Hexagonal AuZnAs from first principles

This crystal was modelled from CuZnAs (P63mc) by replacing Cu by Au.

Structure relaxed by PBEsol in the program VASP. Also run on that structure: the hybrid HSE06 (VASP). Relaxed separately: the machine-learned potential PET-OMat-S and r2SCAN (GPAW).

Computing times, on virtual CPUs of a shared Intel Xeon server
Method | k-points | One run
PBEsol (VASP) | 10×10×5 | not given
r2SCAN (GPAW) | 10×10×5 | 5.8 min on 2 CPUs
M11-L (VASP) | 10×10×5 | not given
HSE06 (VASP) | 10×10×6 | not given
RPA@r2SCAN (VASP) | n/a | not given
PET-OMat-S | n/a | under 1 s on 1 CPU
One run is the wall time to compute the 6-atom cell from scratch, at fixed geometry with those k-points, plus any analysis of its bands, orbitals and charges, which differs between methods. HSE06 (VASP) takes its exact exchange from every second k-point along each axis. The RPA's time for a cell covers about twenty starts of its program, on the primitive cell and several k-meshes, which count as one run.

HSE06 tends to make a metal's bands too wide and its moments too large, so a GGA is often nearer to measurement. The density of states is a broadened average over interpolated bands, and can be 20% or more from the value at the Fermi level itself.

data_AuZnAs
_symmetry_space_group_name_H-M 'P63mc'
_symmetry_Int_Tables_number 186
_cell_length_a 4.393
_cell_length_b 4.393
_cell_length_c 7.2
_cell_angle_alpha 90
_cell_angle_beta 90
_cell_angle_gamma 120
loop_
_atom_site_label
_atom_site_fract_x
_atom_site_fract_y
_atom_site_fract_z
Au1 0 0 0.0143
Zn1 0.3333 0.6667 0.1134
As1 0.3333 0.6667 0.4505

Property | PBEsol | HSE06 | PET-OMat-S | r2SCAN
Formation energy (eV/atom) | −0.048 | n/a | −0.097 | −0.111
Volume per atom (Å³) | 20.05 | n/a | 21.32 | 20.45
Bulk modulus (GPa) | 77 | n/a | 66 | n/a
Density of states at E_F (states/eV per atom) | 0.16 | 0.08 | n/a | 0.13
Shear modulus (GPa) | 14 | n/a | 11 | n/a
Debye temperature from elasticity (K) | 151 | n/a | 136 | n/a
Highest phonon at Γ (cm⁻¹) | 232 | n/a | 216 | 234

It has no band gap in PBEsol. It has none in HSE06 either.

At 0 K, PBEsol finds no imaginary vibration at the zone centre, though r2SCAN finds almost no stiffness against one strain. The RPA's numerical error is about 5 meV per atom in a crystal with a clear gap and 15 in one without, or at times three times that, so it doesn't resolve smaller differences. In RPA@r2SCAN (VASP), at the PBEsol geometry and so with some strain energy, this crystal's formation energy from the elements is −0.063 eV/atom.